Relaxed structures from a DFT study of As on Ge's site in GeO2 (P3121)

They can include metastable forms and reference structures, such as a clean host or a free molecule. Learned potentials proposed many of the starting structures, and made any amorphous part.

A periodic cell (AsGe53O108, charge -1), relaxed in r2SCAN:
162
Lattice="7.4813 -4.3193 -11.3487 0 8.6387 -11.3487 7.4813 4.3193 11.3487" pbc="T T T"
O 8.04 2.44 -17.449
Ge 6.346 2.333 -16.984
O 5.748 3.923 -16.519
O 6.129 1.285 -15.577
O 3.681 5.643 -15.628
O 8.678 5.673 -15.64
Ge 9.703 4.326 -15.158
Ge 7.221 -0.005 -15.073
Ge 4.723 4.317 -15.131
O 6.175 7.329 -14.658
O 11.138 7.35 -14.689
O 8.664 3.007 -14.631
O 10.733 4.708 -13.778
O 8.21 0.392 -13.667
O 5.723 4.712 -13.73
Ge 11.356 6.285 -13.293
Ge 8.869 1.96 -13.221
Ge 6.343 6.285 -13.242
O 8.015 6.024 -12.756
O 5.549 1.7 -12.75
O 3.04 6.099 -12.75
O 5.529 7.01 -11.853
O 10.528 6.955 -11.878
O 8.039 2.659 -11.828
Ge 8.862 6.711 -11.367
Ge 6.366 2.398 -11.349
Ge 3.853 6.796 -11.344
O 8.237 -0.349 -10.867
O 5.737 3.973 -10.88
O 10.664 3.98 -10.917
O 8.234 8.284 -10.883
O 13.248 8.175 -10.807
O 3.215 8.358 -10.818
O 13.435 5.31 -10.174
O 11.207 1.397 -9.963
O 3.705 5.708 -9.958
O 8.674 5.67 -9.952
O 8.831 -2.909 -9.907
O 6.182 1.337 -9.949
Ge 7.227 0.004 -9.464
Ge 9.703 4.321 -9.479
Ge 4.716 4.351 -9.489
Ge 12.212 8.596 -9.454
Ge 7.224 8.651 -9.481
As 2.07 8.497 -9.41
O 6.182 -1.326 -8.974
O 3.694 3.005 -9.001
O 8.664 2.99 -8.98
O 6.185 7.316 -9
O 0.573 6.133 -8.943
O 11.151 7.287 -8.949
O 3.251 9.039 -8.174
O 8.234 0.371 -8.058
O 5.735 4.695 -8.085
O 10.7 4.66 -8.061
O 8.233 8.996 -8.072
O 13.198 9.005 -8.045
Ge 6.341 -2.381 -7.567
Ge 8.872 1.94 -7.573
Ge 3.867 1.955 -7.589
Ge 11.343 6.218 -7.559
Ge 6.349 6.266 -7.589
Ge 1.262 5.719 -7.368
O 8.007 -2.639 -7.073
O 5.54 1.717 -7.086
O 10.544 1.706 -7.088
O 2.997 5.96 -7.104
O 8.013 6.025 -7.068
O 13.008 5.972 -7.05
O 5.524 -1.68 -6.168
O 10.51 -1.665 -6.25
O 3.039 2.641 -6.193
O 8.045 2.635 -6.177
O 13.062 2.666 -6.203
O 10.525 6.926 -6.162
O 5.486 6.966 -6.219
Ge 3.852 -1.92 -5.669
Ge 8.86 -1.921 -5.706
Ge 1.34 2.435 -5.749
Ge 6.368 2.413 -5.692
Ge 11.399 2.415 -5.712
Ge 3.816 6.706 -5.73
Ge 8.848 6.713 -5.673
O 3.222 -0.357 -5.182
O 8.224 -0.355 -5.208
O 5.76 3.994 -5.214
O 10.734 3.973 -5.215
O 3.189 8.275 -5.24
O 8.241 8.294 -5.196
O 0.82 3.986 -5.074
O 1.231 1.425 -4.271
O 6.188 1.357 -4.286
O 11.197 1.379 -4.292
O 8.673 5.65 -4.273
O 3.695 5.688 -4.287
O 6.181 10.001 -4.3
Ge 7.222 0.016 -3.803
Ge 12.212 0.029 -3.801
Ge 2.216 0.065 -3.788
Ge 9.733 4.323 -3.804
Ge 4.759 4.372 -3.807
Ge 7.234 8.685 -3.795
O 3.743 3.02 -3.335
O 8.693 2.991 -3.31
O 13.675 2.971 -3.254
O 6.215 7.331 -3.326
O 11.163 7.311 -3.283
O 8.651 11.7 -3.269
O 3.258 0.411 -2.397
O 8.239 0.372 -2.402
O 13.215 0.36 -2.383
O 5.784 4.726 -2.412
O 10.737 4.681 -2.395
O 8.244 9.054 -2.398
Ge 8.88 1.935 -1.907
Ge 13.882 1.901 -1.864
Ge 3.903 1.976 -1.925
Ge 11.35 6.249 -1.88
Ge 6.407 6.295 -1.906
Ge 8.837 10.629 -1.873
O 5.558 10.419 -1.509
O 0.591 1.673 -1.361
O 5.569 1.718 -1.414
O 10.549 1.684 -1.413
O 3.064 6.035 -1.406
O 8.07 6.095 -1.378
O 3.082 2.727 -0.555
O 8.063 2.63 -0.504
O 13.05 2.582 -0.464
O 10.552 6.926 -0.465
O 5.558 7.003 -0.536
O 7.995 11.24 -0.453
Ge 1.444 2.418 0.002
Ge 6.386 2.418 -0.012
Ge 11.369 2.359 0.001
Ge 3.901 6.761 -0.024
Ge 6.323 10.89 0.026
Ge 8.87 6.763 0.06
O 10.749 3.93 0.484
O 5.771 3.995 0.463
O 8.359 8.325 0.621
O 11.173 1.287 1.389
O 6.199 1.359 1.39
O 8.673 5.622 1.4
Ge 9.731 4.312 1.878
Ge 4.761 4.378 1.869
Ge 7.334 8.776 2.033
O 3.705 3.046 2.315
O 6.264 7.336 2.345
O 8.702 2.965 2.352
O 5.738 4.72 3.284
O 10.749 4.693 3.27
Ge 3.86 1.957 3.696
Ge 6.427 6.284 3.735
O 8.268 8.348 3.693
Ge 8.855 1.928 3.771
O 5.515 1.69 4.252
O 10.523 1.693 4.279
O 7.985 5.775 4.397
O 8.021 2.626 5.156
Ge 6.343 2.412 5.636
O 5.724 3.978 6.138

A periodic cell (AsGe23O48, charge -1), relaxed in r2SCAN:
72
Lattice="-4.9875 -8.6387 0 -9.9751 0 0 0 0 -11.3487" pbc="T T T"
Ge -11.14 -2.161 -11.287
Ge -6.186 -1.869 -11.313
O -4.268 -4.66 -10.87
O -1.73 -0.551 -10.863
O -9.298 -4.815 -10.817
O -6.823 -0.327 -10.776
O -14.102 -7.55 -10.372
O -8.672 -7.373 -9.986
O -6.357 -2.993 -9.956
O -11.371 -3.251 -9.909
Ge -5.276 -4.288 -9.469
Ge -2.675 -0.069 -9.466
As -12.81 -8.377 -9.384
Ge -10.286 -4.552 -9.369
O -6.279 -5.66 -8.997
O -3.725 -1.386 -8.979
O -8.791 -1.215 -9.031
O -11.172 -5.986 -8.827
O -6.642 -8.298 -8.078
O -4.251 -3.957 -8.071
O -9.235 -3.937 -8.091
Ge -8.595 -2.346 -7.677
Ge -6.029 -6.715 -7.603
Ge -3.57 -2.416 -7.552
Ge -10.941 -7.033 -7.357
O -6.24 -0.133 -7.448
O -4.333 -6.91 -7.156
O -9.206 -6.85 -7.062
O -1.896 -2.685 -7.075
O -6.957 -2.631 -7.122
O -6.756 -6.01 -6.151
O -9.4 -1.667 -6.239
O -4.335 -1.691 -6.152
O -11.842 -6.12 -6.112
Ge -6.106 -1.542 -5.977
Ge -13.546 -6.263 -5.676
Ge -11.044 -1.954 -5.693
Ge -8.432 -6.18 -5.642
O -9.163 -4.652 -5.172
O -4.147 -4.663 -5.225
O -1.715 -0.391 -5.201
O -6.655 -0.19 -4.962
O -6.252 -2.748 -4.544
O -13.905 -7.355 -4.329
O -8.702 -7.259 -4.273
O -11.232 -3.004 -4.279
Ge -5.307 -4.094 -3.999
Ge -7.685 -8.613 -3.794
Ge -10.221 -4.359 -3.791
Ge -12.829 -8.616 -3.702
O -6.409 -5.401 -3.455
O -11.277 -5.675 -3.28
O -8.883 -1.326 -3.241
O -3.753 -1.247 -3.234
O -6.652 -8.122 -2.458
O -4.383 -3.836 -2.496
O -9.217 -4.013 -2.379
O -11.939 -8.208 -2.229
Ge -6.127 -6.481 -2.09
Ge -8.634 -2.429 -1.879
Ge -3.682 -2.362 -1.869
Ge -11.154 -6.688 -1.831
O -4.429 -6.627 -1.675
O -9.478 -7.007 -1.391
O -2.03 -2.736 -1.371
O -6.946 -2.559 -1.411
O -6.952 -5.947 -0.608
O -4.502 -1.664 -0.465
O -11.971 -5.974 -0.436
O -9.47 -1.915 -0.423
Ge -3.722 -6.23 -0.114
Ge -8.577 -6.309 -0.038

A periodic cell (AsGe23O48, atomic moments summing to 0.8 μB), relaxed in r2SCAN:
72
Lattice="-4.9875 -8.6387 0 -9.9751 0 0 0 0 -11.3487" pbc="T T T"
Ge -13.543 -6.317 -11.324
Ge -11.055 -1.922 -11.34
O -6.507 -0.228 -10.972
O -9.223 -4.673 -10.858
O -1.708 -0.35 -10.855
O -4.215 -4.762 -10.824
O -8.779 -7.303 -9.964
O -11.296 -2.993 -9.957
O -6.249 -2.942 -10.016
O -13.656 -7.447 -9.95
Ge -7.738 -8.632 -9.47
Ge -10.255 -4.325 -9.466
Ge -5.264 -4.303 -9.477
As -7.72 -0.218 -9.52
O -11.308 -5.657 -9.007
O -6.317 -5.624 -8.983
O -3.788 -1.331 -8.991
O -9.094 -1.144 -8.708
O -11.789 -8.295 -8.118
O -9.261 -3.958 -8.053
O -4.273 -3.933 -8.062
O -6.784 -8.243 -8.041
Ge -11.148 -6.722 -7.61
Ge -6.15 -6.674 -7.567
Ge -3.63 -2.371 -7.573
Ge -8.709 -2.382 -7.487
O -9.478 -6.953 -7.095
O -4.478 -6.911 -7.081
O -6.998 -2.591 -7.104
O -1.965 -2.61 -7.048
O -11.948 -6.027 -6.196
O -6.989 -5.983 -6.175
O -4.482 -1.674 -6.192
O -9.451 -1.794 -6
Ge -8.665 -6.235 -5.698
Ge -3.643 -6.234 -5.685
Ge -6.152 -1.926 -5.7
Ge -1.183 -1.936 -5.612
O -9.287 -4.666 -5.198
O -4.262 -4.657 -5.21
O -6.791 -0.358 -5.213
O -1.776 -0.339 -5.182
O -13.795 -7.28 -4.27
O -8.828 -7.278 -4.278
O -6.311 -2.974 -4.284
O -11.361 -2.999 -4.216
Ge -12.755 -8.618 -3.791
Ge -7.767 -8.589 -3.781
Ge -10.251 -4.294 -3.764
Ge -5.249 -4.291 -3.791
O -11.273 -5.639 -3.283
O -6.265 -5.632 -3.281
O -3.781 -1.319 -3.308
O -8.812 -1.286 -3.245
O -11.702 -8.27 -2.415
O -6.75 -8.242 -2.381
O -4.195 -3.953 -2.411
O -9.197 -3.931 -2.39
Ge -11.072 -6.713 -1.898
Ge -6.083 -6.693 -1.881
Ge -8.562 -2.371 -1.875
Ge -3.514 -2.402 -1.94
O -4.424 -6.993 -1.366
O -9.393 -6.931 -1.419
O -6.87 -2.585 -1.433
O -1.838 -2.606 -1.437
O -11.896 -6.011 -0.501
O -6.91 -5.991 -0.486
O -4.305 -1.747 -0.504
O -9.352 -1.721 -0.423
Ge -5.998 -1.875 -0.065
Ge -8.586 -6.237 -0.008

A periodic cell (AsGe23O48, charge +1), relaxed in HSE06:
72
Lattice="-4.9875 -8.6387 0 -9.9751 0 0 0 0 -11.3487" pbc="T T T"
Ge -8.618 -6.281 -11.346
Ge -6.101 -2.029 -11.347
O -9.244 -4.736 -10.854
O -4.218 -4.781 -10.777
O -6.722 -0.452 -10.76
O -1.772 -0.396 -10.842
O -13.673 -7.41 -9.988
O -8.777 -7.339 -9.967
O -6.258 -3.058 -9.965
O -11.218 -2.964 -9.962
Ge -10.216 -4.291 -9.487
As -7.685 -0.006 -9.455
Ge -2.763 -0.009 -9.46
Ge -5.234 -4.361 -9.42
O -6.249 -5.675 -8.938
O -11.249 -5.588 -8.945
O -8.665 -1.26 -8.932
O -3.781 -1.321 -8.943
O -6.751 -8.26 -8.084
O -11.724 -8.192 -8.144
O -9.197 -3.88 -8.129
O -4.253 -3.92 -8.057
Ge -11.097 -6.616 -7.561
Ge -3.626 -2.376 -7.562
Ge -6.139 -6.727 -7.55
Ge -8.592 -2.386 -7.521
O -4.485 -6.938 -7.052
O -9.48 -6.925 -7.049
O -6.949 -2.577 -7.042
O -1.985 -2.62 -7.05
O -11.984 -6.059 -6.191
O -6.986 -6.059 -6.186
O -9.488 -1.677 -6.229
O -4.466 -1.715 -6.185
Ge -8.624 -6.284 -5.66
Ge -3.654 -6.282 -5.666
Ge -1.15 -1.943 -5.681
Ge -6.095 -1.952 -5.644
O -9.249 -4.737 -5.176
O -6.742 -0.414 -5.165
O -1.768 -0.406 -5.167
O -4.256 -4.741 -5.145
O -13.747 -7.342 -4.293
O -8.773 -7.345 -4.292
O -11.23 -2.998 -4.302
O -6.257 -3.023 -4.285
Ge -10.221 -4.313 -3.788
Ge -5.241 -4.335 -3.767
Ge -7.729 -0.004 -3.786
Ge -2.751 -0.009 -3.784
O -11.245 -5.618 -3.267
O -6.257 -5.645 -3.254
O -8.745 -1.317 -3.28
O -3.77 -1.321 -3.271
O -11.735 -8.23 -2.405
O -6.75 -8.246 -2.406
O -9.233 -3.909 -2.412
O -4.269 -3.917 -2.378
Ge -11.085 -6.697 -1.915
Ge -6.14 -6.709 -1.883
Ge -8.632 -2.366 -1.899
Ge -3.631 -2.375 -1.896
O -9.455 -6.938 -1.377
O -6.989 -2.588 -1.366
O -1.997 -2.62 -1.363
O -4.499 -6.969 -1.346
O -11.94 -6.089 -0.509
O -6.973 -6.049 -0.503
O -9.472 -1.704 -0.521
O -4.485 -1.719 -0.512
Ge -13.587 -6.273 -0.04
Ge -1.145 -1.928 -0.015

A periodic cell (AsGe23O48, net moment 1 μB), relaxed in HSE06:
72
Lattice="-4.9875 -8.6387 0 -9.9751 0 0 0 0 -11.3487" pbc="T T T"
Ge -8.632 -6.287 -11.341
Ge -1.176 -1.985 -11.344
Ge -6.164 -1.938 -11.307
O -9.254 -4.752 -10.82
O -4.272 -4.738 -10.834
O -6.779 -0.388 -10.774
O -1.789 -0.444 -10.838
O -14.059 -7.528 -10.24
O -8.739 -7.338 -9.958
O -11.276 -3.051 -9.967
O -6.279 -3.01 -9.943
Ge -5.245 -4.315 -9.452
As -12.676 -8.418 -9.403
Ge -10.231 -4.335 -9.439
Ge -2.726 -0.003 -9.444
O -11.194 -5.672 -8.872
O -6.264 -5.617 -8.924
O -3.749 -1.302 -8.919
O -8.634 -1.163 -8.928
O -6.695 -8.233 -8.088
O -4.234 -3.911 -8.092
O -9.207 -3.818 -8.13
O -11.486 -8.37 -7.946
Ge -6.074 -6.696 -7.57
Ge -3.612 -2.379 -7.56
Ge -8.57 -2.3 -7.587
Ge -10.997 -6.744 -7.498
O -4.407 -6.903 -7.104
O -9.336 -6.871 -7.029
O -6.958 -2.606 -7.035
O -1.971 -2.63 -7.05
O -11.9 -6.079 -6.159
O -6.871 -6.056 -6.154
O -9.462 -1.669 -6.231
O -4.454 -1.732 -6.179
Ge -13.56 -6.289 -5.686
Ge -11.086 -1.968 -5.687
Ge -6.1 -1.947 -5.671
Ge -8.514 -6.257 -5.628
O -1.758 -0.448 -5.154
O -4.206 -4.759 -5.144
O -9.17 -4.733 -5.12
O -6.712 -0.42 -5.12
O -13.76 -7.381 -4.345
O -8.731 -7.349 -4.29
O -11.211 -3.038 -4.319
O -6.25 -3.029 -4.318
Ge -10.206 -4.343 -3.772
Ge -5.244 -4.343 -3.804
Ge -7.744 -0.02 -3.776
Ge -2.755 -0.046 -3.785
O -6.334 -5.611 -3.322
O -8.765 -1.327 -3.26
O -3.793 -1.33 -3.258
O -11.248 -5.633 -3.248
O -11.772 -8.228 -2.389
O -6.758 -8.248 -2.418
O -9.24 -3.928 -2.386
O -4.296 -3.922 -2.402
Ge -6.183 -6.679 -1.955
Ge -11.149 -6.694 -1.867
Ge -8.642 -2.38 -1.877
Ge -3.683 -2.386 -1.874
O -4.508 -6.82 -1.537
O -2.043 -2.638 -1.358
O -9.515 -6.947 -1.34
O -7.006 -2.59 -1.335
O -7.004 -6.047 -0.552
O -12.028 -6.072 -0.494
O -9.514 -1.749 -0.514
O -4.53 -1.709 -0.507
Ge -3.733 -6.283 -0.079

A periodic cell (AsGe23O48, charge -1), relaxed in HSE06:
72
Lattice="-4.9875 -8.6387 0 -9.9751 0 0 0 0 -11.3487" pbc="T T T"
Ge -8.566 -6.239 -11.291
Ge -11.128 -2.037 -11.335
O -4.254 -4.703 -10.916
O -1.677 -0.474 -10.76
O -6.753 -0.336 -10.81
O -9.035 -4.707 -10.669
O -11.41 -3.33 -10.244
O -8.742 -7.389 -9.993
O -13.593 -7.229 -9.968
O -6.176 -2.944 -9.995
Ge -5.207 -4.302 -9.52
Ge -2.715 -0.024 -9.45
As -7.917 -0.135 -9.444
Ge -10.096 -4.199 -9.349
O -6.212 -5.622 -9.003
O -11.169 -5.55 -8.959
O -3.734 -1.333 -8.944
O -9.388 -2.638 -8.826
O -11.777 -8.201 -8.209
O -6.721 -8.2 -8.091
O -4.24 -3.931 -8.115
Ge -11.119 -6.689 -7.659
Ge -6.117 -6.649 -7.594
Ge -3.643 -2.396 -7.573
O -9.087 -4.689 -7.53
Ge -8.731 -2.997 -7.242
O -9.597 -7.154 -6.951
O -4.501 -6.927 -7.029
O -7.032 -2.672 -7.028
O -2.022 -2.624 -7
O -11.981 -6.004 -6.282
O -6.984 -5.985 -6.254
O -4.54 -1.735 -6.238
O -9.488 -1.92 -6.079
Ge -8.702 -6.058 -5.914
Ge -3.612 -6.241 -5.698
Ge -6.173 -1.951 -5.7
Ge -1.188 -1.959 -5.617
O -4.24 -4.704 -5.174
O -6.799 -0.416 -5.188
O -1.743 -0.377 -5.193
O -9.143 -4.583 -5.048
O -8.696 -7.113 -4.428
O -13.696 -7.28 -4.296
O -6.255 -2.974 -4.293
O -11.342 -3.021 -4.245
Ge -7.757 -8.443 -3.891
Ge -12.697 -8.603 -3.776
Ge -5.192 -4.249 -3.786
Ge -10.222 -4.255 -3.733
O -11.194 -5.622 -3.301
O -3.805 -1.104 -3.331
O -6.19 -5.531 -3.203
O -8.751 -1.229 -3.194
O -6.737 -8.132 -2.501
O -4.175 -3.75 -2.471
O -11.647 -8.203 -2.441
O -9.289 -3.826 -2.328
Ge -3.608 -2.181 -1.976
Ge -11.04 -6.66 -1.916
Ge -6.078 -6.657 -1.884
Ge -8.617 -2.306 -1.827
O -1.963 -2.394 -1.492
O -4.438 -6.932 -1.368
O -9.409 -6.837 -1.356
O -6.963 -2.542 -1.355
O -11.92 -5.965 -0.595
O -4.473 -1.588 -0.576
O -6.918 -6.068 -0.481
O -9.464 -1.711 -0.434
Ge -13.531 -6.226 -0.031
Ge -6.093 -1.855 -0.005

A periodic cell (AsGe23O48, charge +1), relaxed in DD-RSH-CAM:
72
Lattice="-4.9875 -8.6387 0 -9.9751 0 0 0 0 -11.3487" pbc="T T T"
Ge -8.628 -6.3 -11.346
Ge -6.112 -2.04 -11.345
O -9.241 -4.787 -10.819
O -1.768 -0.447 -10.809
O -4.213 -4.836 -10.743
O -6.717 -0.5 -10.718
O -13.63 -7.442 -10.02
O -8.734 -7.367 -9.999
O -6.213 -3.084 -9.998
O -11.179 -2.995 -9.997
Ge -10.194 -4.292 -9.485
As -7.665 -0.006 -9.455
Ge -2.74 -0.009 -9.459
Ge -5.211 -4.361 -9.421
O -11.205 -5.561 -8.912
O -6.211 -5.643 -8.903
O -3.739 -1.292 -8.91
O -8.623 -1.227 -8.9
O -11.719 -8.144 -8.186
O -9.192 -3.825 -8.163
O -6.746 -8.208 -8.116
O -4.251 -3.869 -8.092
Ge -6.149 -6.706 -7.551
Ge -11.109 -6.604 -7.564
Ge -3.637 -2.358 -7.562
Ge -8.602 -2.362 -7.528
O -9.526 -6.906 -7.018
O -4.531 -6.917 -7.018
O -6.995 -2.553 -7.011
O -2.029 -2.596 -7.018
O -9.532 -1.699 -6.266
O -12.029 -6.083 -6.231
O -7.033 -6.082 -6.22
O -4.512 -1.737 -6.219
Ge -8.637 -6.303 -5.662
Ge -3.663 -6.301 -5.667
Ge -1.158 -1.959 -5.682
Ge -6.107 -1.968 -5.646
O -9.248 -4.788 -5.141
O -4.253 -4.793 -5.112
O -6.739 -0.463 -5.131
O -1.766 -0.456 -5.134
O -13.706 -7.37 -4.328
O -8.732 -7.373 -4.326
O -11.186 -3.026 -4.338
O -6.214 -3.05 -4.32
Ge -10.2 -4.314 -3.787
Ge -5.22 -4.335 -3.767
Ge -7.709 -0.004 -3.786
Ge -2.731 -0.009 -3.783
O -11.203 -5.591 -3.232
O -6.214 -5.617 -3.219
O -8.704 -1.289 -3.244
O -3.729 -1.293 -3.237
O -11.731 -8.18 -2.44
O -6.748 -8.196 -2.439
O -9.229 -3.859 -2.445
O -4.266 -3.867 -2.412
Ge -11.096 -6.68 -1.913
Ge -6.148 -6.693 -1.882
Ge -3.643 -2.356 -1.894
Ge -8.641 -2.348 -1.898
O -9.501 -6.916 -1.345
O -4.542 -6.947 -1.309
O -7.035 -2.563 -1.326
O -2.044 -2.596 -1.331
O -9.518 -1.725 -0.554
O -11.985 -6.111 -0.541
O -7.017 -6.073 -0.536
O -4.53 -1.739 -0.543
Ge -13.597 -6.296 -0.033
Ge -1.156 -1.948 -0.014

A periodic cell (AsGe23O48, net moment 1 μB), relaxed in DD-RSH-CAM:
72
Lattice="-4.9875 -8.6387 0 -9.9751 0 0 0 0 -11.3487" pbc="T T T"
Ge -8.64 -6.296 -11.339
Ge -1.201 -2.001 -11.344
Ge -6.17 -1.948 -11.288
O -9.247 -4.792 -10.788
O -4.271 -4.83 -10.783
O -1.795 -0.491 -10.802
O -6.751 -0.429 -10.699
O -14.005 -7.632 -10.332
O -8.694 -7.352 -9.986
O -11.251 -3.083 -10.007
O -6.229 -3.042 -9.97
Ge -7.7 -8.637 -9.441
As -12.655 -8.393 -9.412
Ge -10.206 -4.321 -9.44
Ge -5.224 -4.327 -9.444
O -6.223 -5.599 -8.882
O -3.712 -1.272 -8.884
O -8.584 -1.092 -8.884
O -11.131 -5.635 -8.83
O -9.197 -3.728 -8.186
O -6.702 -8.187 -8.113
O -4.227 -3.862 -8.125
O -11.478 -8.332 -7.991
Ge -6.089 -6.686 -7.558
Ge -3.618 -2.362 -7.562
Ge -8.574 -2.249 -7.596
Ge -11.003 -6.735 -7.503
O -4.453 -6.884 -7.07
O -9.378 -6.856 -6.992
O -7 -2.563 -7.013
O -2.01 -2.609 -7.02
O -9.505 -1.672 -6.271
O -11.942 -6.122 -6.194
O -6.912 -6.087 -6.17
O -4.491 -1.756 -6.212
Ge -13.569 -6.311 -5.686
Ge -11.09 -1.983 -5.693
Ge -6.105 -1.956 -5.679
Ge -8.525 -6.282 -5.62
O -9.163 -4.79 -5.079
O -4.205 -4.815 -5.11
O -6.711 -0.467 -5.093
O -1.764 -0.504 -5.12
O -13.715 -7.408 -4.373
O -11.151 -3.063 -4.358
O -6.209 -3.054 -4.364
O -8.695 -7.383 -4.315
Ge -10.178 -4.342 -3.767
Ge -5.234 -4.346 -3.812
Ge -2.74 -0.054 -3.782
Ge -7.722 -0.021 -3.777
O -6.311 -5.586 -3.307
O -11.203 -5.6 -3.208
O -8.719 -1.302 -3.227
O -3.76 -1.31 -3.223
O -6.76 -8.202 -2.45
O -11.762 -8.179 -2.426
O -9.229 -3.876 -2.414
O -4.318 -3.874 -2.433
Ge -6.201 -6.658 -1.967
Ge -11.154 -6.678 -1.867
Ge -8.656 -2.356 -1.87
Ge -3.707 -2.374 -1.873
O -4.554 -6.78 -1.531
O -9.555 -6.92 -1.303
O -2.102 -2.618 -1.323
O -7.06 -2.542 -1.28
O -7.049 -6.068 -0.591
O -9.575 -1.769 -0.55
O -12.07 -6.115 -0.522
O -4.577 -1.733 -0.533
Ge -3.745 -6.327 -0.091

A periodic cell (AsGe23O48, charge -1), relaxed in DD-RSH-CAM:
72
Lattice="-4.9875 -8.6387 0 -9.9751 0 0 0 0 -11.3487" pbc="T T T"
Ge -8.57 -6.252 -11.281
Ge -11.128 -2.061 -11.335
O -4.249 -4.748 -10.882
O -6.747 -0.371 -10.776
O -1.673 -0.54 -10.717
O -9.023 -4.758 -10.613
O -11.347 -3.362 -10.276
O -8.692 -7.422 -10.029
O -13.545 -7.26 -10.002
O -6.135 -2.963 -10.029
Ge -5.187 -4.296 -9.52
As -7.877 -0.117 -9.435
Ge -2.693 -0.03 -9.447
Ge -10.068 -4.192 -9.332
O -6.17 -5.592 -8.977
O -11.138 -5.513 -8.93
O -3.696 -1.305 -8.901
O -9.378 -2.63 -8.83
O -11.757 -8.134 -8.252
O -6.721 -8.148 -8.121
O -4.241 -3.881 -8.145
Ge -11.122 -6.65 -7.658
Ge -6.132 -6.626 -7.601
Ge -3.659 -2.378 -7.567
O -9.109 -4.658 -7.54
Ge -8.752 -2.995 -7.266
O -4.55 -6.893 -6.998
O -7.087 -2.655 -7.005
O -2.075 -2.604 -6.961
O -9.636 -7.107 -6.927
O -12.03 -6.02 -6.317
O -7.03 -5.988 -6.298
O -4.595 -1.76 -6.269
O -9.53 -1.972 -6.105
Ge -8.706 -6.085 -5.899
Ge -3.626 -6.253 -5.7
Ge -6.194 -1.974 -5.705
Ge -1.198 -1.99 -5.615
O -6.803 -0.471 -5.158
O -1.738 -0.436 -5.156
O -4.243 -4.751 -5.137
O -9.163 -4.646 -5.037
O -8.645 -7.151 -4.465
O -13.652 -7.302 -4.333
O -11.303 -3.049 -4.265
O -6.225 -3.005 -4.331
Ge -7.729 -8.457 -3.889
Ge -12.677 -8.6 -3.779
Ge -5.177 -4.246 -3.783
Ge -10.202 -4.26 -3.736
O -11.143 -5.606 -3.268
O -3.76 -1.081 -3.294
O -6.15 -5.5 -3.162
O -8.708 -1.199 -3.17
O -11.642 -8.156 -2.475
O -6.728 -8.081 -2.534
O -4.178 -3.698 -2.505
O -9.267 -3.779 -2.378
Ge -3.617 -2.167 -1.968
Ge -11.047 -6.647 -1.91
Ge -6.087 -6.639 -1.881
Ge -8.623 -2.286 -1.837
O -2.006 -2.38 -1.452
O -4.481 -6.908 -1.332
O -9.453 -6.806 -1.31
O -7.003 -2.507 -1.325
O -11.969 -5.986 -0.633
O -4.52 -1.607 -0.608
O -6.96 -6.088 -0.511
O -9.505 -1.731 -0.481
Ge -13.541 -6.24 -0.03
Ge -6.106 -1.863 -0.002

A periodic cell (AsGe23O48, net moment 1 μB), relaxed in HSE06:
72
Lattice="-4.9875 -8.6387 0 -9.9751 0 0 0 0 -11.3487" pbc="T T T"
Ge -13.559 -6.341 -11.326
Ge -11.063 -1.942 -11.345
O -6.502 -0.276 -10.961
O -4.215 -4.821 -10.786
O -9.221 -4.729 -10.824
O -1.707 -0.405 -10.827
O -13.622 -7.476 -9.986
O -8.737 -7.338 -9.997
O -11.253 -3.021 -9.993
O -6.204 -2.973 -10.047
Ge -7.713 -8.635 -9.471
Ge -10.232 -4.322 -9.465
Ge -5.241 -4.306 -9.477
As -7.695 -0.22 -9.51
O -11.265 -5.628 -8.973
O -3.748 -1.303 -8.96
O -6.288 -5.588 -8.947
O -9.065 -1.104 -8.662
O -11.765 -8.246 -8.147
O -6.779 -8.193 -8.074
O -9.258 -3.897 -8.085
O -4.267 -3.886 -8.095
Ge -11.151 -6.699 -7.609
Ge -6.165 -6.653 -7.569
Ge -3.644 -2.352 -7.575
Ge -8.722 -2.355 -7.483
O -9.517 -6.926 -7.061
O -4.528 -6.89 -7.051
O -7.041 -2.563 -7.074
O -2.016 -2.59 -7.014
O -11.995 -6.052 -6.232
O -7.033 -6.002 -6.206
O -4.528 -1.693 -6.227
O -9.498 -1.828 -6.022
Ge -8.673 -6.252 -5.692
Ge -3.655 -6.259 -5.69
Ge -6.162 -1.945 -5.7
Ge -1.198 -1.961 -5.609
O -9.287 -4.717 -5.163
O -4.251 -4.711 -5.181
O -6.785 -0.411 -5.177
O -1.77 -0.391 -5.148
O -13.753 -7.31 -4.305
O -8.782 -7.308 -4.309
O -6.261 -3.007 -4.32
O -11.326 -3.029 -4.242
Ge -12.732 -8.618 -3.79
Ge -7.742 -8.59 -3.781
Ge -10.232 -4.294 -3.76
Ge -5.217 -4.293 -3.795
O -3.741 -1.289 -3.278
O -11.235 -5.61 -3.247
O -6.219 -5.601 -3.248
O -8.771 -1.257 -3.219
O -11.701 -8.218 -2.445
O -6.748 -8.188 -2.411
O -9.195 -3.878 -2.421
O -4.183 -3.903 -2.447
Ge -11.086 -6.693 -1.894
Ge -6.097 -6.669 -1.879
Ge -3.525 -2.38 -1.94
Ge -8.572 -2.349 -1.878
O -9.44 -6.907 -1.387
O -6.912 -2.559 -1.408
O -1.881 -2.58 -1.414
O -4.473 -6.971 -1.336
O -11.946 -6.037 -0.528
O -6.958 -6.009 -0.516
O -4.349 -1.772 -0.536
O -9.395 -1.74 -0.458
Ge -6.01 -1.897 -0.067
Ge -8.599 -6.26 -0.006
